Relaxed structures: CrPt2

In CrPt2, every Pt atom was replaced by Ni, Pd or Ir. Each began in the structure of CrPt2, and the atoms and the lattice relaxed within its symmetry.

CrPt2 (started in I4/mmm), spin-polarized, relaxed in rSCAN (VASP):
{"group": "Fmmm", "cell": {"a": 3.885, "b": 3.893, "c": 11.551}, "sites": [["Cr", "4a", 0, 0, 0], ["Pt", "8i", 0, 0, 0.342]]}

CrNi2 (Fmmm), spin-polarized, relaxed in PBEsol (VASP):
{"group": "Fmmm", "cell": {"a": 3.455, "b": 3.464, "c": 10.645}, "sites": [["Cr", "4a", 0, 0, 0], ["Ni", "8i", 0, 0, 0.3334]]}

CrPd2 (Fmmm), spin-polarized, relaxed in PBEsol (VASP):
{"group": "Fmmm", "cell": {"a": 3.818, "b": 3.822, "c": 11.352}, "sites": [["Cr", "4a", 0, 0, 0], ["Pd", "8i", 0, 0, 0.3406]]}

CrIr2 (I4/mmm), relaxed in rSCAN (VASP):
{"group": "I4/mmm", "cell": {"a": 2.683, "c": 11.114}, "sites": [["Cr", "2a", 0, 0, 0], ["Ir", "4e", 0, 0, 0.3426]]}

CrIr2 (I4/mmm), held on the lattice of CrPt2, spin-polarized, relaxed in PBEsol (VASP):
{"group": "I4/mmm", "cell": {"a": 2.703, "c": 11.467}, "sites": [["Cr", "2a", 0, 0, 0], ["Ir", "4e", 0, 0, 0.3406]]}

CrIr2 (started in I4/mmm), held on the lattice of CrPt2, spin-polarized, relaxed in rSCAN (VASP):
{"group": "Fmmm", "cell": {"a": 3.885, "b": 3.893, "c": 11.551}, "sites": [["Cr", "4a", 0, 0, 0], ["Ir", "8i", 0, 0, 0.3343]]}
